Relaxed structures: Rh2In3

Hydrostatic pressure was applied to Rh2In3. The atoms and the lattice relaxed at each pressure.

Rh2In3 (P-3m1), relaxed in vdW-DF-cx (VASP):
{"group": "P-3m1", "cell": {"a": 4.472, "c": 5.481}, "sites": [["In", "1a", 0, 0, 0], ["In", "2d", "1/3", "2/3", 0.6461], ["Rh", "2d", "1/3", "2/3", 0.1493]]}

Rh2In3 (P-3m1), relaxed in r2SCAN+rVV10 (our DFT code):
{"group": "P-3m1", "cell": {"a": 4.467, "c": 5.476}, "sites": [["In", "1a", 0, 0, 0], ["In", "2d", "1/3", "2/3", 0.6466], ["Rh", "2d", "1/3", "2/3", 0.1501]]}

Rh2In3 (P-3m1), relaxed in rMS-RPBEl (VASP):
{"group": "P-3m1", "cell": {"a": 4.497, "c": 5.497}, "sites": [["In", "1a", 0, 0, 0], ["In", "2d", "1/3", "2/3", 0.6452], ["Rh", "2d", "1/3", "2/3", 0.147]]}

Rh2In3 (P-3m1), relaxed in HSE03 (our DFT code):
{"group": "P-3m1", "cell": {"a": 4.481, "c": 5.503}, "sites": [["In", "1a", 0, 0, 0], ["In", "2d", "1/3", "2/3", 0.6474], ["Rh", "2d", "1/3", "2/3", 0.1506]]}

Rh2In3 (P-3m1), at 4 GPa, relaxed in r2SCAN (our DFT code):
{"group": "P-3m1", "cell": {"a": 4.442, "c": 5.449}, "sites": [["In", "1a", 0, 0, 0], ["In", "2d", "1/3", "2/3", 0.6464], ["Rh", "2d", "1/3", "2/3", 0.1507]]}

Rh2In3 (P-3m1), at 4 GPa, relaxed in PBEsol (our DFT code):
{"group": "P-3m1", "cell": {"a": 4.42, "c": 5.42}, "sites": [["In", "1a", 0, 0, 0], ["In", "2d", "1/3", "2/3", 0.6453], ["Rh", "2d", "1/3", "2/3", 0.149]]}

Rh2In3 (P-3m1), at 4 GPa, relaxed in vdW-DF-cx (VASP):
{"group": "P-3m1", "cell": {"a": 4.427, "c": 5.436}, "sites": [["In", "1a", 0, 0, 0], ["In", "2d", "1/3", "2/3", 0.6453], ["Rh", "2d", "1/3", "2/3", 0.1497]]}

Rh2In3 (P-3m1), at 4 GPa, relaxed in r2SCAN+rVV10 (our DFT code):
{"group": "P-3m1", "cell": {"a": 4.423, "c": 5.432}, "sites": [["In", "1a", 0, 0, 0], ["In", "2d", "1/3", "2/3", 0.6459], ["Rh", "2d", "1/3", "2/3", 0.1505]]}

Rh2In3 (P-3m1), at 4 GPa, relaxed in rMS-RPBEl (VASP):
{"group": "P-3m1", "cell": {"a": 4.452, "c": 5.449}, "sites": [["In", "1a", 0, 0, 0], ["In", "2d", "1/3", "2/3", 0.6443], ["Rh", "2d", "1/3", "2/3", 0.1472]]}

Rh2In3 (P-3m1), at 4 GPa, relaxed in HSE06 (our DFT code):
{"group": "P-3m1", "cell": {"a": 4.429, "c": 5.456}, "sites": [["In", "1a", 0, 0, 0], ["In", "2d", "1/3", "2/3", 0.6464], ["Rh", "2d", "1/3", "2/3", 0.1507]]}

Rh2In3 (P-3m1), at 4 GPa, relaxed in HSE03 (our DFT code):
{"group": "P-3m1", "cell": {"a": 4.434, "c": 5.458}, "sites": [["In", "1a", 0, 0, 0], ["In", "2d", "1/3", "2/3", 0.6466], ["Rh", "2d", "1/3", "2/3", 0.1509]]}

Rh2In3 (P-3m1), at 8 GPa, relaxed in r2SCAN (our DFT code):
{"group": "P-3m1", "cell": {"a": 4.402, "c": 5.409}, "sites": [["In", "1a", 0, 0, 0], ["In", "2d", "1/3", "2/3", 0.6458], ["Rh", "2d", "1/3", "2/3", 0.151]]}

Rh2In3 (P-3m1), at 8 GPa, relaxed in PBEsol (our DFT code):
{"group": "P-3m1", "cell": {"a": 4.381, "c": 5.382}, "sites": [["In", "1a", 0, 0, 0], ["In", "2d", "1/3", "2/3", 0.6447], ["Rh", "2d", "1/3", "2/3", 0.1494]]}

Rh2In3 (P-3m1), at 8 GPa, relaxed in vdW-DF-cx (VASP):
{"group": "P-3m1", "cell": {"a": 4.387, "c": 5.397}, "sites": [["In", "1a", 0, 0, 0], ["In", "2d", "1/3", "2/3", 0.6447], ["Rh", "2d", "1/3", "2/3", 0.15]]}

Rh2In3 (P-3m1), at 8 GPa, relaxed in r2SCAN+rVV10 (our DFT code):
{"group": "P-3m1", "cell": {"a": 4.385, "c": 5.395}, "sites": [["In", "1a", 0, 0, 0], ["In", "2d", "1/3", "2/3", 0.6454], ["Rh", "2d", "1/3", "2/3", 0.1509]]}

Rh2In3 (P-3m1), at 8 GPa, relaxed in rMS-RPBEl (VASP):
{"group": "P-3m1", "cell": {"a": 4.412, "c": 5.407}, "sites": [["In", "1a", 0, 0, 0], ["In", "2d", "1/3", "2/3", 0.6438], ["Rh", "2d", "1/3", "2/3", 0.1476]]}

Rh2In3 (P-3m1), at 8 GPa, relaxed in HSE06 (our DFT code):
{"group": "P-3m1", "cell": {"a": 4.389, "c": 5.416}, "sites": [["In", "1a", 0, 0, 0], ["In", "2d", "1/3", "2/3", 0.6458], ["Rh", "2d", "1/3", "2/3", 0.151]]}

Rh2In3 (P-3m1), at 8 GPa, relaxed in HSE03 (our DFT code):
{"group": "P-3m1", "cell": {"a": 4.394, "c": 5.418}, "sites": [["In", "1a", 0, 0, 0], ["In", "2d", "1/3", "2/3", 0.6459], ["Rh", "2d", "1/3", "2/3", 0.1512]]}

Rh2In3 (P-3m1), at 16 GPa, relaxed in r2SCAN (our DFT code):
{"group": "P-3m1", "cell": {"a": 4.335, "c": 5.342}, "sites": [["In", "1a", 0, 0, 0], ["In", "2d", "1/3", "2/3", 0.6448], ["Rh", "2d", "1/3", "2/3", 0.1515]]}

Rh2In3 (P-3m1), at 16 GPa, relaxed in PBEsol (our DFT code):
{"group": "P-3m1", "cell": {"a": 4.315, "c": 5.316}, "sites": [["In", "1a", 0, 0, 0], ["In", "2d", "1/3", "2/3", 0.6438], ["Rh", "2d", "1/3", "2/3", 0.15]]}

Rh2In3 (P-3m1), at 16 GPa, relaxed in vdW-DF-cx (VASP):
{"group": "P-3m1", "cell": {"a": 4.321, "c": 5.33}, "sites": [["In", "1a", 0, 0, 0], ["In", "2d", "1/3", "2/3", 0.6439], ["Rh", "2d", "1/3", "2/3", 0.1506]]}

Rh2In3 (P-3m1), at 16 GPa, relaxed in r2SCAN+rVV10 (our DFT code):
{"group": "P-3m1", "cell": {"a": 4.32, "c": 5.329}, "sites": [["In", "1a", 0, 0, 0], ["In", "2d", "1/3", "2/3", 0.6445], ["Rh", "2d", "1/3", "2/3", 0.1514]]}

Rh2In3 (P-3m1), at 16 GPa, relaxed in rMS-RPBEl (VASP):
{"group": "P-3m1", "cell": {"a": 4.343, "c": 5.342}, "sites": [["In", "1a", 0, 0, 0], ["In", "2d", "1/3", "2/3", 0.6433], ["Rh", "2d", "1/3", "2/3", 0.1487]]}

Rh2In3 (P-3m1), at 16 GPa, relaxed in HSE06 (our DFT code):
{"group": "P-3m1", "cell": {"a": 4.322, "c": 5.349}, "sites": [["In", "1a", 0, 0, 0], ["In", "2d", "1/3", "2/3", 0.6448], ["Rh", "2d", "1/3", "2/3", 0.1515]]}

Rh2In3 (P-3m1), at 16 GPa, relaxed in HSE03 (our DFT code):
{"group": "P-3m1", "cell": {"a": 4.326, "c": 5.35}, "sites": [["In", "1a", 0, 0, 0], ["In", "2d", "1/3", "2/3", 0.6449], ["Rh", "2d", "1/3", "2/3", 0.1517]]}
